RbNa2CrO3 (Pnma)

The starting structure is that of KNa2GaO3 (Pnma), with Ga replaced by Cr, and K replaced by Rb.

VASP relaxed the atoms and the lattice in PBE+U, with PBE PAW potentials (O, Na_pv, Cr_pv, Rb_sv), a 520 eV cutoff, Gaussian smearing of 0.05 eV, U = 3.7 eV on Cr d and 4×4×2 k-points along the computed cell's own vectors. r2SCAN was run once at that geometry, with no U, from the same starting spins. Its potential for Cr has the 3p shell in the core. The spins are collinear and spin–orbit coupling is left out, so no moment has an orbital part. An atom's moment is the part within a sphere round it, so the atoms' moments needn't add up to the cell's. In a test, such moments on V to Ni lay typically 0.2 to 0.4 μB from measured ordered moments. In a test, a search of spin orders like the one below ended with antiparallel spins for three in four known antiferromagnets, and with parallel ones for seven in eight ferromagnets.

Computing times, on virtual CPUs of a shared server
Method | k-points | Work | Runs | Total CPU time
PBE+U (VASP) | 4×4×2 | 1 cell of 28 atoms, relaxed | 5 | 3.9 h
r2SCAN (VASP) | 4×4×2 | 1 cell of 28 atoms, fixed geometry | 1 | 90 min
A total includes any relaxation, mostly from another method's geometry, and further runs for band edges, spin states, other properties or references, whose cells and meshes can differ.

The PBE+U formation energy is against the pure elements, each relaxed by the same method but with no U on Cr. It includes the fitted corrections of Wang et al. (2021) that the Materials Project uses: −0.687 eV for each O and −1.999 eV for each Cr. In a test on known compounds, such values lay typically 0.05 eV per atom from measured enthalpies, and over 0.18 in one case of ten. It doesn't show whether the crystal is stable against other compounds.

The crystal is orthorhombic, Pnma (No. 62), with a = 6.759 Å, b = 6.531 Å, c = 10.275 Å. These and the sites are of the conventional cell, and the computed one has 28 atoms.

Element | Site | Position | Spin moment in PBE+U (μB) | Spin moment in r2SCAN (μB)
O | 4c | 0.2127, 1/4, 0.6689 | −0.04 | −0.01
O | 4a | 0, 0, 0 | −0.06 | −0.03
O | 4c | 0.1916, 1/4, 0.3472 | −0.04 | −0.01
Na | 8d | 0.4937, 0.0046, 0.2688 | 0.00 | 0.00
Cr | 4c | 0.1691, 3/4, 0.0045 | 2.98 | 2.87
Rb | 4c | 0.1629, 3/4, 0.4845 | 0.01 | 0.01

Net spin moment of the 28-atom cell: PBE+U gives 12.00 μB, r2SCAN gives 12.00 μB
Formation energy: PBE+U gives −1.741 eV/atom
Volume: PBE+U gives 16.20 Å³ per atom

In PBE+U the state given has parallel spins, and a gap at the computed k-points. Its spins started with sizes of 4 μB on Cr. The crystal was first relaxed from a start with parallel spins, and two other patterns of signs were then tried at that geometry. The first state is the one given. The nearest other had antiparallel spins that cancel, and lay 3 meV per atom of Cr above it. So small a difference leaves the true order open. The relaxation kept the symmetry of the atoms and their starting spins. Any distortions of under 0.02 Å were then averaged out.